Relaxed structures: Ga5BAs6

In Ga5BAs6, one B atom in 4 was replaced by Al or Si. All runs used one cell of 48 atoms, in which the atoms and the lattice relaxed.

Al substituting for B in Ga5BAs6 (P1), 1 in 4, relaxed in r2SCAN:
48
Lattice="-2.2812 -7.8552 6.4244 -2.2788 7.8547 6.4246 -10.222 -1.9653 0.0135" pbc="T T T"
As -7.86 -2.204 0.772
As -4.529 0.003 0.803
Ga -4.599 -3.933 3.153
Ga -4.542 -0.002 3.213
Ga -11.317 -3.939 3.293
Ga -7.973 -2.01 3.279
Ga -11.309 0.002 3.291
Ga -7.98 2.012 3.271
As -2.316 -3.929 3.983
As -5.678 -1.964 4.027
As -2.271 -0.001 4.017
As -5.685 1.965 4.006
As -2.311 3.925 3.975
As -9.062 0.001 4.24
As -9.08 -3.95 4.279
Al -9.103 -7.852 6.433
Ga -12.466 -5.824 6.426
B -9.064 -3.86 6.426
Ga -12.424 -1.964 6.442
Ga -5.775 -1.95 6.441
B -9.045 0.003 6.398
Ga -12.424 1.94 6.412
Ga -5.779 1.964 6.411
B -9.083 3.852 6.422
Ga -12.482 5.837 6.428
Ga -5.675 -5.852 6.46
Ga -5.719 5.836 6.458
As -7.051 -3.919 7.14
As -10.018 -1.945 7.099
As -7.063 0.007 7.135
As -10.027 1.935 7.088
As -7.078 3.91 7.14
As -10.131 -5.642 7.193
As -3.437 1.959 7.207
As -3.33 -5.871 7.269
As -3.442 -1.931 7.268
As -3.399 5.836 7.271
Ga -6.876 -3.922 9.575
Ga -10.211 -1.996 9.611
Ga -6.88 -0.002 9.576
Ga -10.212 1.989 9.608
Ga -3.427 1.964 9.62
Ga -13.61 -3.928 9.713
As -11.361 -0.003 10.406
As -4.597 0.002 10.408
As -7.957 -1.965 10.465
As -7.955 1.961 10.464
As -11.372 -3.909 10.699

Al substituting for B in Ga5BAs6 (P1), 1 in 4, relaxed in PBEsol:
48
Lattice="-2.2766 -7.8379 6.4113 -2.273 7.8371 6.4116 -10.2022 -1.9617 0.0123" pbc="T T T"
As -7.842 -2.218 0.768
As -4.519 0.004 0.798
Ga -4.593 -3.926 3.14
Ga -4.535 -0.003 3.204
Ga -11.289 -3.93 3.289
Ga -7.961 -2.009 3.271
Ga -11.282 0.001 3.287
Ga -7.969 2.009 3.263
As -2.314 -3.92 3.971
As -5.667 -1.961 4.02
As -2.267 -0.001 4.009
As -5.676 1.96 3.996
As -2.309 3.916 3.963
As -9.042 0 4.241
As -9.061 -3.943 4.283
Al -9.092 -7.835 6.422
Ga -12.438 -5.807 6.408
B -9.048 -3.844 6.414
Ga -12.392 -1.961 6.43
Ga -5.764 -1.944 6.432
B -9.032 0.002 6.386
Ga -12.393 1.933 6.396
Ga -5.769 1.959 6.399
B -9.07 3.835 6.411
Ga -12.456 5.82 6.411
Ga -5.657 -5.834 6.452
Ga -5.707 5.816 6.45
As -7.046 -3.909 7.119
As -9.984 -1.937 7.076
As -7.06 0.007 7.114
As -9.997 1.925 7.064
As -7.076 3.898 7.119
As -10.106 -5.61 7.175
As -3.431 1.954 7.19
As -3.313 -5.856 7.256
As -3.435 -1.925 7.256
As -3.39 5.819 7.259
Ga -6.865 -3.913 9.549
Ga -6.868 -0.002 9.55
Ga -10.189 -1.997 9.587
Ga -10.191 1.988 9.583
Ga -3.418 1.959 9.6
Ga -13.578 -3.921 9.696
As -7.939 -1.961 10.447
As -11.336 -0.004 10.381
As -4.59 0.001 10.383
As -7.938 1.956 10.446
As -11.349 -3.9 10.69

Si substituting for B in Ga5BAs6 (P1), 1 in 4, relaxed in r2SCAN:
48
Lattice="-2.2751 -7.9105 6.4158 -2.2675 7.9041 6.4108 -10.1835 -1.9819 0.0143" pbc="T T T"
As -7.793 -2.257 0.747
As -4.585 0.004 0.769
Ga -4.584 -3.962 3.15
Ga -4.557 -0.005 3.202
Ga -11.278 -3.962 3.284
Ga -7.946 -2.015 3.26
Ga -11.267 -0.001 3.284
Ga -7.942 2.005 3.254
As -2.302 -3.951 3.975
As -5.657 -1.984 4.021
As -2.274 0.001 3.989
As -5.656 1.979 4.01
As -2.297 3.95 3.966
As -9.023 -0.001 4.228
As -9.044 -3.962 4.265
Ga -12.414 -5.883 6.415
Ga -5.682 -5.884 6.443
B -9.032 -3.861 6.414
Ga -12.368 -1.983 6.424
Ga -5.745 -1.962 6.437
B -9.023 0.009 6.393
Ga -12.375 1.955 6.405
Ga -5.734 1.961 6.421
B -9.042 3.819 6.41
Ga -12.421 5.876 6.414
Ga -5.725 5.861 6.435
Si -9.137 -7.901 6.46
As -7.024 -3.936 7.128
As -9.973 -1.948 7.083
As -7.031 0.004 7.121
As -9.98 1.929 7.071
As -7.042 3.91 7.126
As -10.06 -5.653 7.156
As -3.39 1.969 7.215
As -3.392 5.887 7.249
As -3.327 -5.92 7.253
As -3.407 -1.949 7.25
Ga -6.852 -3.955 9.561
Ga -10.183 -2.032 9.605
Ga -6.856 -0.008 9.558
Ga -10.176 2.011 9.6
Ga -3.412 1.972 9.634
Ga -13.556 -3.967 9.695
As -7.926 -1.984 10.44
As -4.573 -0.009 10.388
As -7.919 1.968 10.442
As -11.303 -0.004 10.462
As -11.322 -3.967 10.678

Si substituting for B in Ga5BAs6 (P1), 1 in 4, relaxed in PBEsol:
48
Lattice="-2.2803 -7.885 6.4134 -2.2618 7.8693 6.4009 -10.1762 -1.9814 0.0178" pbc="T T T"
As -7.789 -2.255 0.749
As -4.571 0.001 0.77
Ga -4.589 -3.952 3.144
Ga -4.556 -0.01 3.2
Ga -11.268 -3.955 3.289
Ga -7.949 -2.015 3.262
Ga -11.257 -0.009 3.29
Ga -7.94 1.986 3.251
As -2.311 -3.935 3.969
As -5.66 -1.982 4.023
As -2.276 0 3.987
As -5.655 1.967 4.008
As -2.3 3.935 3.959
As -9.019 -0.007 4.241
As -9.041 -3.959 4.276
Ga -12.41 -5.872 6.409
Ga -5.673 -5.867 6.446
B -9.025 -3.861 6.407
Ga -12.353 -1.99 6.424
Ga -5.742 -1.966 6.438
B -9.015 0.001 6.387
Ga -12.359 1.935 6.399
Ga -5.728 1.943 6.418
B -9.033 3.794 6.399
Ga -12.409 5.843 6.404
Ga -5.713 5.823 6.432
Si -9.123 -7.879 6.452
As -7.033 -3.932 7.12
As -9.956 -1.95 7.073
As -7.037 -0.005 7.111
As -9.963 1.912 7.056
As -7.048 3.885 7.114
As -10.057 -5.639 7.151
As -3.407 -1.945 7.249
As -3.386 1.957 7.207
As -3.383 5.859 7.244
As -3.324 -5.901 7.256
Ga -6.857 -3.949 9.55
Ga -6.855 -0.018 9.544
Ga -10.181 -2.043 9.593
Ga -10.167 1.995 9.583
Ga -3.409 1.959 9.624
Ga -13.546 -3.967 9.694
As -7.927 -1.984 10.437
As -11.294 -0.013 10.447
As -4.577 -0.015 10.375
As -7.915 1.95 10.436
As -11.32 -3.964 10.682
